Relaxed structures: ScTaO4

In ScTaO4 at 4 GPa, every Sc atom was replaced by Al, Ti, La or Lu. Each began in the structure of ScTaO4, and the atoms and the lattice relaxed at 4 GPa within its symmetry.

AlTaO4 (P-4m2), at 4 GPa, relaxed in PBEsol (VASP):
{"group": "P-4m2", "cell": {"a": 3.371, "c": 5.056}, "sites": [["Al", "1a", 0, 0, 0], ["O", "2g", 0, 0.5, 0.1748], ["O", "2g", 0, 0.5, 0.6766], ["Ta", "1c", 0.5, 0.5, 0.5]]}
